Crystal record: Sb2Al2PAs3 (R3m)

Sb2Al2PAs3 was derived from In2Al2PAs3 (R3m; itself made from InAs by substitution) by replacing In by Sb.

How was it computed?
r2SCAN: meta-GGA DFT (our DFT code), gave the structure
PBEsol: plane-wave DFT (our DFT code), relaxed for itself
SevenNet-0: machine-learned potential, relaxed for itself

Computing times, on virtual CPUs of a shared AMD EPYC server
Method | k-points | One run
r2SCAN (our DFT code) | 10×10×10 | 2.5 min on 2 CPUs
PBEsol (our DFT code) | 10×10×10 | 2.1 min on 1 CPU
r2SCAN+D3(BJ)+SOC (our DFT code) | 10×10×10 | 4.1 min on 4 CPUs
HSE06 (VASP) | 5×5×5 | not given
SevenNet-0 | n/a | under 1 s on 1 CPU
One run is the wall time to compute the 8-atom cell from scratch, at fixed geometry with those k-points, plus any analysis of its bands, orbitals and charges, which differs between methods.

A machine-learned potential finds that this structure, once disturbed, distorts and gains at least 101 meV per atom. The formation energy's elemental references include orthorhombic P. The density of states is a broadened average over interpolated bands, and can be 20% or more from the value at the Fermi level itself.

What does the calculation predict?
Method | Formation energy (eV/atom) | Volume per atom (Å³) | Density of states at E_F (states/eV per atom) | Highest phonon at Γ (cm⁻¹)
r2SCAN | −0.103 | 27.58 | 0.34 | 384
PBEsol | −0.002 | 26.32 | 0.30 | 370
SevenNet-0 | −0.154 | 27.84 | n/a | 305

It has no band gap in r2SCAN.

What is known of its stability?
At 0 K, r2SCAN finds it unstable, with imaginary vibration at the zone centre (down to 31i cm⁻¹).

Where are the atoms?
The crystal is trigonal (R3m). Its primitive cell in JSON:
{"lattice_angstrom": [[-3.4346, -1.983, 0.0], [3.4346, -1.983, 0.0], [1.1449, 1.983, 16.198]], "species": ["Al", "Al", "P", "As", "As", "As", "Sb", "Sb"], "fractional": [[0.6077, 0.3039, 0.9116], [0.1382, 0.5691, 0.7073], [0.4968, 0.7484, 0.2452], [0.972, 0.986, 0.958], [0.5023, 0.2511, 0.7534], [0.0334, 0.5167, 0.55], [0.6413, 0.8207, 0.462], [0.1083, 0.0542, 0.1625]]}